Relaxed structures: Zr2N2O

One point defect at a time was put into Zr2N2O: N vacancy; Zr interstitial. The perfect cell has 25 atoms. Its lattice was held, and the atoms relaxed.

Zr2N2O (I4/mmm), relaxed in r2SCAN+D3(BJ):
{"group": "I4/mmm", "cell": {"a": 4.003, "c": 11.037}, "sites": [["N", "4d", 0, 0.5, 0.25], ["O", "2a", 0, 0, 0], ["Zr", "4e", 0, 0, 0.1775]]}

A neutral N vacancy in Zr2N2O (I4/mmm), 25-atom cell, relaxed in r2SCAN:
{"group": "I-4", "cell": {"a": 8.973, "c": 11.051}, "sites": [["N", "2d", 0, 0.5, 0.75], ["N", "8g", 0.0978, 0.8022, 0.7452], ["N", "8g", 0.0982, 0.792, 0.2479], ["O", "2a", 0, 0, 0], ["O", "8g", 0.1027, 0.2987, 0.5027], ["Zr", "4e", 0, 0, 0.1783], ["Zr", "8g", 0.1024, 0.2927, 0.3253], ["Zr", "8g", 0.1026, 0.3005, 0.68]]}

A neutral N vacancy in Zr2N2O (I4/mmm), 25-atom cell, relaxed in PBEsol:
{"group": "I-4", "cell": {"a": 8.923, "c": 11.007}, "sites": [["N", "2b", 0, 0, 0.5], ["N", "8g", 0.0979, 0.6977, 0.5052], ["N", "8g", 0.0982, 0.7081, 0.0022], ["O", "2c", 0, 0.5, 0.25], ["O", "8g", 0.1027, 0.2011, 0.7472], ["Zr", "4f", 0, 0.5, 0.0714], ["Zr", "8g", 0.1023, 0.2074, 0.9246], ["Zr", "8g", 0.1028, 0.1995, 0.5696]]}

A neutral N vacancy in Zr2N2O (I4/mmm), 25-atom cell, relaxed in r2SCAN+D3(BJ):
{"group": "I-4", "cell": {"a": 8.952, "c": 11.037}, "sites": [["N", "2b", 0, 0, 0.5], ["N", "8g", 0.0978, 0.6978, 0.5049], ["N", "8g", 0.0982, 0.708, 0.0021], ["O", "2c", 0, 0.5, 0.25], ["O", "8g", 0.1027, 0.2009, 0.7473], ["Zr", "4f", 0, 0.5, 0.0717], ["Zr", "8g", 0.1022, 0.207, 0.9246], ["Zr", "8g", 0.1027, 0.1995, 0.57]]}

A neutral Zr interstitial in Zr2N2O (I4/mmm), 25-atom cell, spin-polarized, relaxed in r2SCAN:
{"group": "I4", "cell": {"a": 8.973, "c": 11.051}, "sites": [["N", "4b", 0, 0.5, 0.3476], ["N", "8c", 0.1048, 0.7968, 0.3642], ["N", "8c", 0.105, 0.7968, 0.8314], ["O", "2a", 0, 0, 0.5978], ["O", "8c", 0.0719, 0.2418, 0.0977], ["Zr", "2a", 0, 0, 0.0975], ["Zr", "2a", 0, 0, 0.4228], ["Zr", "2a", 0, 0, 0.7728], ["Zr", "8c", 0.093, 0.2904, 0.9162], ["Zr", "8c", 0.093, 0.2902, 0.2792]]}

A neutral Zr interstitial in Zr2N2O (I4/mmm), 25-atom cell, spin-polarized, relaxed in PBEsol:
{"group": "I4", "cell": {"a": 8.923, "c": 11.007}, "sites": [["N", "4b", 0, 0.5, 0.1523], ["N", "8c", 0.1047, 0.2031, 0.6368], ["N", "8c", 0.1047, 0.2031, 0.1677], ["O", "2a", 0, 0, 0.4023], ["O", "8c", 0.0713, 0.763, 0.9023], ["Zr", "2a", 0, 0, 0.2265], ["Zr", "2a", 0, 0, 0.578], ["Zr", "2a", 0, 0, 0.9024], ["Zr", "8c", 0.0932, 0.7095, 0.0844], ["Zr", "8c", 0.0932, 0.7095, 0.7201]]}

A neutral Zr interstitial in Zr2N2O (I4/mmm), 25-atom cell, spin-polarized, relaxed in r2SCAN+D3(BJ):
{"group": "I4/m", "cell": {"a": 8.952, "c": 11.037}, "sites": [["N", "4d", 0, 0.5, 0.25], ["N", "16i", 0.1049, 0.2032, 0.2334], ["O", "2a", 0, 0, 0], ["O", "8h", 0.0716, 0.7579, 0.5], ["Zr", "2b", 0, 0, 0.5], ["Zr", "4e", 0, 0, 0.1749], ["Zr", "16i", 0.093, 0.7096, 0.3186]]}
